Relaxed structures: InGaAsP

In InGaAsP, every Ga atom was replaced by B or Al. Each began in the structure of InGaAsP, and the atoms and the lattice relaxed within its symmetry.

InBAsP (Pmm2), relaxed in PBEsol (VASP):
{"group": "Pmm2", "cell": {"a": 3.46, "b": 3.737, "c": 5.763}, "sites": [["As", "1b", 0, 0.5, 0.1822], ["B", "1a", 0, 0, 0.9889], ["In", "1d", 0.5, 0.5, 0.5207], ["P", "1c", 0.5, 0, 0.8083]]}

InAlAsP (Pmm2), held on the lattice of InGaAsP, relaxed in PBEsol (VASP):
{"group": "Pmm2", "cell": {"a": 4.053, "b": 4.08, "c": 5.796}, "sites": [["Al", "1a", 0, 0, 0.9918], ["As", "1b", 0, 0.5, 0.2284], ["In", "1d", 0.5, 0.5, 0.5091], ["P", "1c", 0.5, 0, 0.7707]]}
